Relaxed structures: TiGe2

A uniaxial stress strained TiGe2 along [010]. Positive strain is tensile. The atoms and the rest of the lattice relaxed, so that the only stress is the imposed one.

TiGe2 (Fddd), -0.75% uniaxial strain along [010], relaxed in PBEsol (VASP):
{"group": "Fddd", "origin": 2, "cell": {"a": 4.996, "b": 8.463, "c": 8.739}, "sites": [["Ge", "16f", 0.125, 0.2933, 0.125], ["Ti", "8b", 0.125, 0.125, 0.625]]}

TiGe2 (Fddd), +0.75% uniaxial strain along [010], relaxed in PBEsol (VASP):
{"group": "Fddd", "origin": 2, "cell": {"a": 4.989, "b": 8.591, "c": 8.729}, "sites": [["Ge", "16f", 0.125, 0.2933, 0.125], ["Ti", "8b", 0.125, 0.125, 0.625]]}

TiGe2 (Fddd), +1.5% uniaxial strain along [010], relaxed in PBEsol (VASP):
{"group": "Fddd", "origin": 2, "cell": {"a": 4.986, "b": 8.655, "c": 8.724}, "sites": [["Ge", "16f", 0.125, 0.2934, 0.125], ["Ti", "8b", 0.125, 0.125, 0.625]]}

TiGe2 (Fddd), +1.5% uniaxial strain along [010], other dimensions held, relaxed in PBEsol (VASP):
{"group": "Fddd", "origin": 2, "cell": {"a": 4.993, "b": 8.655, "c": 8.734}, "sites": [["Ge", "16f", 0.125, 0.2934, 0.125], ["Ti", "8b", 0.125, 0.125, 0.625]]}
